Relaxed structures: GaSb

Superlattices of GaSb and AlSb were built with (111) interfaces. Each has n planes of Ga and then n of Al, and n was varied. Each stands free: its atoms and lattice relaxed, so the two kinds of layer share one in-plane lattice. The two pure crystals are given unstrained, in the same structure.

AlGaSb2 (R3m), 1 + 1 superlattice, relaxed in r2SCAN (our DFT code):
{"group": "R3m", "cell": {"a": 4.354, "c": 21.322}, "sites": [["Al", "3a", 0, 0, 0.0002], ["Ga", "3a", 0, 0, 0.4999], ["Sb", "3a", 0, 0, 0.3752], ["Sb", "3a", 0, 0, 0.8747]]}

AlGaSb2 (R3m), 1 + 1 superlattice, relaxed in PBEsol (our DFT code):
{"group": "R3m", "cell": {"a": 4.339, "c": 21.247}, "sites": [["Al", "3a", 0, 0, 0.9998], ["Ga", "3a", 0, 0, 0.5001], ["Sb", "3a", 0, 0, 0.1254], ["Sb", "3a", 0, 0, 0.6247]]}

AlGaSb2 (R3m), 1 + 1 superlattice, relaxed in r2SCAN+D3(BJ) (our DFT code):
{"group": "R3m", "cell": {"a": 4.332, "c": 21.214}, "sites": [["Al", "3a", 0, 0, 0.9998], ["Ga", "3a", 0, 0, 0.5001], ["Sb", "3a", 0, 0, 0.1253], ["Sb", "3a", 0, 0, 0.6248]]}

AlGaSb2 (R3m), 1 + 1 superlattice, relaxed in LDA (CP2K):
{"group": "R3m", "cell": {"a": 4.3, "c": 21.051}, "sites": [["Al", "3a", 0, 0, 0.9998], ["Ga", "3a", 0, 0, 0.5001], ["Sb", "3a", 0, 0, 0.1253], ["Sb", "3a", 0, 0, 0.6248]]}

AlGaSb2 (R3m), 2 + 2 superlattice, relaxed in r2SCAN (our DFT code):
{"group": "R3m", "cell": {"a": 4.354, "c": 42.63}, "sites": [["Al", "3a", 0, 0, 0.0003], ["Al", "3a", 0, 0, 0.2498], ["Ga", "3a", 0, 0, 0.4997], ["Ga", "3a", 0, 0, 0.7503], ["Sb", "3a", 0, 0, 0.1871], ["Sb", "3a", 0, 0, 0.4375], ["Sb", "3a", 0, 0, 0.6879], ["Sb", "3a", 0, 0, 0.9375]]}

AlGaSb2 (R3m), 2 + 2 superlattice, relaxed in PBEsol (our DFT code):
{"group": "R3m", "cell": {"a": 4.339, "c": 42.475}, "sites": [["Al", "3a", 0, 0, 0.7502], ["Al", "3a", 0, 0, 0.9997], ["Ga", "3a", 0, 0, 0.2497], ["Ga", "3a", 0, 0, 0.5003], ["Sb", "3a", 0, 0, 0.0625], ["Sb", "3a", 0, 0, 0.3121], ["Sb", "3a", 0, 0, 0.5625], ["Sb", "3a", 0, 0, 0.813]]}

AlGaSb2 (R3m), 2 + 2 superlattice, relaxed in LDA (CP2K):
{"group": "R3m", "cell": {"a": 4.3, "c": 42.088}, "sites": [["Al", "3a", 0, 0, 0.7502], ["Al", "3a", 0, 0, 0.9997], ["Ga", "3a", 0, 0, 0.2497], ["Ga", "3a", 0, 0, 0.5003], ["Sb", "3a", 0, 0, 0.0625], ["Sb", "3a", 0, 0, 0.3122], ["Sb", "3a", 0, 0, 0.5625], ["Sb", "3a", 0, 0, 0.8129]]}

AlGaSb2 (P3m1), 3 + 3 superlattice, relaxed in r2SCAN (our DFT code):
{"group": "P3m1", "cell": {"a": 4.354, "c": 21.304}, "sites": [["Al", "1a", 0, 0, 0.9989], ["Al", "1b", "1/3", "2/3", 0.1667], ["Al", "1c", "2/3", "1/3", 0.3342], ["Ga", "1a", 0, 0, 0.501], ["Ga", "1b", "1/3", "2/3", 0.6666], ["Ga", "1c", "2/3", "1/3", 0.8324], ["Sb", "1a", 0, 0, 0.1245], ["Sb", "1a", 0, 0, 0.6255], ["Sb", "1b", "1/3", "2/3", 0.2922], ["Sb", "1b", "1/3", "2/3", 0.7912], ["Sb", "1c", "2/3", "1/3", 0.4596], ["Sb", "1c", "2/3", "1/3", 0.9572]]}

AlGaSb2 (P3m1), 3 + 3 superlattice, relaxed in PBEsol (our DFT code):
{"group": "P3m1", "cell": {"a": 4.34, "c": 21.225}, "sites": [["Al", "1a", 0, 0, 0.9989], ["Al", "1b", "1/3", "2/3", 0.1667], ["Al", "1c", "2/3", "1/3", 0.3343], ["Ga", "1a", 0, 0, 0.5011], ["Ga", "1b", "1/3", "2/3", 0.6666], ["Ga", "1c", "2/3", "1/3", 0.8322], ["Sb", "1a", 0, 0, 0.1245], ["Sb", "1a", 0, 0, 0.6255], ["Sb", "1b", "1/3", "2/3", 0.2922], ["Sb", "1b", "1/3", "2/3", 0.7911], ["Sb", "1c", "2/3", "1/3", 0.4598], ["Sb", "1c", "2/3", "1/3", 0.957]]}

AlGaSb2 (P3m1), 3 + 3 superlattice, relaxed in LDA (CP2K):
{"group": "P3m1", "cell": {"a": 4.3, "c": 21.032}, "sites": [["Al", "1a", 0, 0, 0.9989], ["Al", "1b", "1/3", "2/3", 0.1667], ["Al", "1c", "2/3", "1/3", 0.3343], ["Ga", "1a", 0, 0, 0.5011], ["Ga", "1b", "1/3", "2/3", 0.6665], ["Ga", "1c", "2/3", "1/3", 0.8322], ["Sb", "1a", 0, 0, 0.1246], ["Sb", "1a", 0, 0, 0.6255], ["Sb", "1b", "1/3", "2/3", 0.2922], ["Sb", "1b", "1/3", "2/3", 0.7911], ["Sb", "1c", "2/3", "1/3", 0.4597], ["Sb", "1c", "2/3", "1/3", 0.9571]]}

AlGaSb2 (R3m), 4 + 4 superlattice, relaxed in r2SCAN (our DFT code):
{"group": "R3m", "cell": {"a": 4.354, "c": 85.26}, "sites": [["Al", "3a", 0, 0, 0.1253], ["Al", "3a", 0, 0, 0.3749], ["Al", "3a", 0, 0, 0.7501], ["Al", "3a", 0, 0, 0.9996], ["Ga", "3a", 0, 0, 0.2499], ["Ga", "3a", 0, 0, 0.5004], ["Ga", "3a", 0, 0, 0.6246], ["Ga", "3a", 0, 0, 0.8751], ["Sb", "3a", 0, 0, 0.031], ["Sb", "3a", 0, 0, 0.1567], ["Sb", "3a", 0, 0, 0.281], ["Sb", "3a", 0, 0, 0.4063], ["Sb", "3a", 0, 0, 0.5315], ["Sb", "3a", 0, 0, 0.6558], ["Sb", "3a", 0, 0, 0.7815], ["Sb", "3a", 0, 0, 0.9063]]}

AlGaSb2 (R3m), 4 + 4 superlattice, relaxed in PBEsol (our DFT code):
{"group": "R3m", "cell": {"a": 4.339, "c": 84.95}, "sites": [["Al", "3a", 0, 0, 0.1254], ["Al", "3a", 0, 0, 0.3749], ["Al", "3a", 0, 0, 0.7501], ["Al", "3a", 0, 0, 0.9996], ["Ga", "3a", 0, 0, 0.2499], ["Ga", "3a", 0, 0, 0.5004], ["Ga", "3a", 0, 0, 0.6246], ["Ga", "3a", 0, 0, 0.8751], ["Sb", "3a", 0, 0, 0.031], ["Sb", "3a", 0, 0, 0.1567], ["Sb", "3a", 0, 0, 0.281], ["Sb", "3a", 0, 0, 0.4063], ["Sb", "3a", 0, 0, 0.5315], ["Sb", "3a", 0, 0, 0.6558], ["Sb", "3a", 0, 0, 0.7815], ["Sb", "3a", 0, 0, 0.9063]]}

AlGaSb2 (R3m), 4 + 4 superlattice, relaxed in LDA (CP2K):
{"group": "R3m", "cell": {"a": 4.3, "c": 84.183}, "sites": [["Al", "3a", 0, 0, 0.1253], ["Al", "3a", 0, 0, 0.3749], ["Al", "3a", 0, 0, 0.7501], ["Al", "3a", 0, 0, 0.9996], ["Ga", "3a", 0, 0, 0.2499], ["Ga", "3a", 0, 0, 0.5004], ["Ga", "3a", 0, 0, 0.6246], ["Ga", "3a", 0, 0, 0.8751], ["Sb", "3a", 0, 0, 0.031], ["Sb", "3a", 0, 0, 0.1567], ["Sb", "3a", 0, 0, 0.281], ["Sb", "3a", 0, 0, 0.4063], ["Sb", "3a", 0, 0, 0.5315], ["Sb", "3a", 0, 0, 0.6559], ["Sb", "3a", 0, 0, 0.7815], ["Sb", "3a", 0, 0, 0.9063]]}
